Relaxed structures: Fe3CoNi2

Films of Fe3CoNi2 with (110) faces were cut to different thicknesses. Each has the bulk's composition, and bare surfaces. Indices refer to the conventional cell of the ordered crystal (Pmmm). On the tetragonal axes of the simpler crystal in which Co and Ni aren't told apart, (110) is of the type {101}. The in-plane lattice was held at the bulk's, and all atoms relaxed.

The (110) surface of Fe3CoNi2 (Pmmm), 4.1 Å film, spin-polarized, relaxed in PBE:
12
Lattice="7.6145 0 0 0 4.3496 0 0 0 15.0526" pbc="T T F"
Fe 0 3.248 6.361
Fe 2.536 3.248 6.439
Fe 5.078 3.248 6.439
Ni 1.24 1.073 6.617
Co 3.807 1.075 6.633
Ni 6.374 1.073 6.617
Ni 1.24 3.256 8.436
Co 3.807 3.254 8.42
Ni 6.374 3.256 8.436
Fe 2.536 1.081 8.613
Fe 5.078 1.081 8.613
Fe 0 1.081 8.692

The (110) surface of Fe3CoNi2 (Pmmm), 6.2 Å film, spin-polarized, relaxed in PBE:
18
Lattice="7.6145 0 0 0 4.3496 0 0 0 17.1052" pbc="T T F"
Ni 1.271 0.722 6.534
Co 3.807 0.698 6.533
Ni 6.343 0.722 6.534
Fe 0 2.898 6.518
Fe 2.544 2.899 6.533
Fe 5.071 2.899 6.533
Fe 0 1.436 8.553
Fe 2.531 1.436 8.553
Fe 5.083 1.436 8.553
Ni 1.257 3.611 8.553
Co 3.807 3.611 8.553
Ni 6.358 3.611 8.553
Ni 1.271 2.15 10.572
Co 3.807 2.174 10.573
Ni 6.343 2.15 10.572
Fe 0 4.324 10.587
Fe 2.544 4.323 10.572
Fe 5.071 4.323 10.572

The (110) surface of Fe3CoNi2 (Pmmm), 8.2 Å film, spin-polarized, relaxed in PBE:
24
Lattice="7.6145 0 0 0 4.3496 0 0 0 19.1578" pbc="T T F"
Ni 1.271 0.78 6.542
Co 3.807 0.769 6.534
Ni 6.344 0.78 6.542
Fe 0 2.956 6.491
Fe 2.542 2.971 6.513
Fe 5.072 2.971 6.513
Ni 1.258 3.591 8.536
Co 3.807 3.579 8.527
Ni 6.356 3.591 8.536
Fe 0 1.424 8.56
Fe 2.54 1.418 8.568
Fe 5.074 1.418 8.568
Ni 1.258 2.175 10.622
Co 3.807 2.186 10.631
Ni 6.356 2.175 10.622
Fe 0 4.342 10.598
Fe 2.54 4.347 10.59
Fe 5.074 4.347 10.59
Ni 1.271 0.636 12.616
Co 3.807 0.646 12.624
Ni 6.344 0.636 12.616
Fe 2.542 2.795 12.645
Fe 5.072 2.795 12.645
Fe 0 2.809 12.667
